Computed properties of SrCa2Sn4 (Immm)

SrCa2Sn4 was derived from BaCa2Sn4 (Immm) by replacing Ba by Sr.

How was it computed?
The DFT code relaxed the cell in PBEsol, with the DFT code's soft PAW datasets, plane waves to 420 eV, Gaussian smearing of 0.1 eV. A copy was also relaxed with the machine-learned potential MACE-MPA-0 and r2SCAN.

Computing times, on virtual CPUs of a shared AMD EPYC server
Method | k-points | One run
PBEsol | 8×8×8 | 64 s on 1 CPU
r2SCAN | 8×8×8 | 62 s on 1 CPU
MACE-MPA-0 | n/a | under 1 s on 1 CPU
One run is the wall time to compute the 7-atom cell from scratch, at fixed geometry with those k-points, plus any analysis of its bands, orbitals and charges, which differs between methods.

The density of states is a broadened average over interpolated bands, and can be 20% or more from the value at the Fermi level itself.

Where are the atoms?
{"space_group": "Immm (No. 71)", "abc_angstrom": [4.428, 4.733, 20.402], "angles": [90, 90, 90], "sites": [["Ca", "4j", 0.5, 0, 0.1826], ["Sn", "4i", 0, 0, 0.4285], ["Sn", "4j", 0, 0.5, 0.1616], ["Sr", "2a", 0, 0, 0]]}

What does the calculation predict?
Property | PBEsol | MACE-MPA-0 | r2SCAN
Formation energy (eV/atom) | −0.603 | −0.558 | −0.634
Volume per atom (Å³) | 30.54 | 31.66 | 31.65
Bulk modulus (GPa) | 38 | n/a | 38
Density of states at E_F (states/eV per atom) | 0.46 | n/a | 0.40
Shear modulus (GPa) | 17 | n/a | 16
Debye temperature from elasticity (K) | 196 | n/a | 193
Highest phonon at Γ (cm⁻¹) | 188 | 159 | 189

It has no band gap in PBEsol.

What is known of its stability?
At 0 K, PBEsol finds no imaginary vibration at the zone centre, though MACE-MPA-0 finds a vibration that is very soft or unstable.